Relaxed structures: BaCaAu2Bi2

In BaCaAu2Bi2, a fraction x of the Au atoms was replaced by Ag. Every composition used one cell of 12 atoms with 4 of these sites, and the atoms and the lattice relaxed.

BaCaAu2Bi2 (C2/m), relaxed in PBEsol:
{"group": "C2/m", "cell": {"a": 8.348, "b": 4.822, "c": 8.467, "beta": 90.02}, "sites": [["Au", "4i", 0.1667, 0.5, 0.6927], ["Ba", "2a", 0, 0, 0], ["Bi", "4i", 0.1666, 0.5, 0.2593], ["Ca", "2c", 0, 0, 0.5]]}

BaCaAg2Bi2 (C2/m), relaxed in PBEsol:
{"group": "C2/m", "cell": {"a": 8.442, "b": 4.876, "c": 8.306, "beta": 90.02}, "sites": [["Ag", "4i", 0.1667, 0.5, 0.6759], ["Ba", "2a", 0, 0, 0], ["Bi", "4i", 0.1667, 0.5, 0.2638], ["Ca", "2c", 0, 0, 0.5]]}
